Trigonal MnPt2Al4 from first principles

The starting structure is a calculated one from the Alexandria database (agm006003571).

How was it computed?
We optimised the atoms and lattice with plane-wave PBEsol in GPAW, keeping the symmetry. For comparison we relaxed it with the machine-learned potential MACE-MPA-0 and r2SCAN (VASP).

Computing times, on virtual CPUs of a shared Intel Xeon server
Method | k-points | One run
PBEsol (GPAW) | 10×10×10 | 3.3 min on 8 CPUs
r2SCAN (VASP) | 10×10×10 | not given
MACE-MPA-0 | n/a | under 1 s on 1 CPU
PBEsol+DMFT (w2dynamics) | 10×10×10 | not given
One run is the wall time to compute the 7-atom cell from scratch, at fixed geometry with those k-points, plus any analysis of its bands, orbitals and charges, which differs between methods. DMFT's k-points and times are for primitive cells, which can have fewer atoms, and one run covers its bands and all the iterations of its loop.

The formation energy's elemental references include antiferromagnetic fcc Mn. The density of states is a broadened average over interpolated bands, and can be 20% or more from the value at the Fermi level itself. Bulk MnPt2Al4 was computed with parallel spins. At its relaxed geometry under PBEsol, one antiparallel start ends about 35 meV per magnetic atom higher, and no other order was tried.

Where are the atoms?
{"space_group": "R-3m (No. 166, hexagonal axes)", "abc_angstrom": [4.216, 4.216, 20.32], "angles": [90, 90, 120], "sites": [["Al", "6c", 0, 0, 0.1281], ["Al", "6c", 0, 0, 0.381], ["Mn", "3a", 0, 0, 0], ["Pt", "6c", 0, 0, 0.2527]]}

What is known of its stability?
At 0 K, MACE-MPA-0 finds no imaginary vibration in a supercell of 28 atoms.

What does the calculation predict?
Formation energy (eV/atom): PBEsol gives −0.758, MACE-MPA-0 gives −0.813
Spin moment per atom (μB): PBEsol gives 0.27, r2SCAN gives 0.52
Volume per atom (Å³): PBEsol gives 14.90, MACE-MPA-0 gives 15.39
Bulk modulus (GPa): MACE-MPA-0 gives 138
Density of states at E_F (states/eV per atom): PBEsol gives 0.68, r2SCAN gives 0.27

It has no band gap in PBEsol, and the states at the Fermi level are mainly Mn d. Dynamical mean-field theory (PBEsol+DMFT in w2dynamics; U = 6 eV and J = 0.76 eV on Mn d) describes the paramagnet at 600 K. Such results depend on U and J. The paramagnet is a metal whose carriers scatter strongly off the large moments of Mn, so no mass enhancement is given. It has unscreened d moments of up to 2.2 μB.